Tetragonal BaCaAu2 from first principles

The starting structure is a calculated one from the Alexandria database (agm003169927).

r2SCAN: meta-GGA DFT (our DFT code), gave the structure
HSE06: hybrid DFT (our DFT code), at the r2SCAN geometry
PBEsol: plane-wave DFT (our DFT code), relaxed for itself
MACE-MPA-0: machine-learned potential, relaxed for itself

Computing times, on virtual CPUs of a shared AMD EPYC server
Method | k-points | One run
r2SCAN (our DFT code) | 10×10×5 | 39 s on 1 CPU
r2SCAN (VASP) | 10×10×5 | not given
PBEsol (our DFT code) | 10×10×5 | 32 s on 1 CPU
r2SCAN+D4 (our DFT code) | 10×10×5 | 24 s on 1 CPU
OFR2 (VASP) | 10×10×5 | not given
HSE06 (our DFT code) | 10×10×5 | 55 s on 6 CPUs
MACE-MPA-0 | n/a | under 1 s on 1 CPU
One run is the wall time to compute the 4-atom cell from scratch, at fixed geometry with those k-points, plus any analysis of its bands, orbitals and charges, which differs between methods.

The Fermi velocity is from interpolated bands, which at times puts it 10 to 20% too low. HSE06 tends to make a metal's bands too wide and its moments too large, so a GGA is often nearer to measurement. The density of states is a broadened average over interpolated bands, and can be 20% or more from the value at the Fermi level itself.

The crystal is tetragonal (P4/mmm). Its primitive cell in extended XYZ format, in Å:
4
Lattice="3.8049 0 0 0 3.8049 0 0 0 7.5503" pbc="T T T"
Ca 0 0 3.775
Ba 0 0 0
Au 1.902 1.902 2.209
Au 1.902 1.902 5.341

Property | r2SCAN | HSE06 | PBEsol | MACE-MPA-0
Formation energy (eV/atom) | −0.781 | n/a | −0.696 | −0.730
Volume per atom (Å³) | 27.33 | n/a | 26.15 | 28.35
Bulk modulus (GPa) | n/a | n/a | 47 | 35
Density of states at E_F (states/eV per atom) | 0.67 | 0.58 | 0.66 | n/a
Shear modulus (GPa) | n/a | n/a | 20 | 17
Debye temperature from elasticity (K) | n/a | n/a | 166 | 156
Highest phonon at Γ (cm⁻¹) | n/a | n/a | 181 | 147
Mean Fermi velocity (10⁵ m/s) | 5.3 | 5.9 | 5.3 | n/a

It has no band gap in r2SCAN. It has none in HSE06 either.

At 0 K, PBEsol finds no imaginary vibration at the zone centre.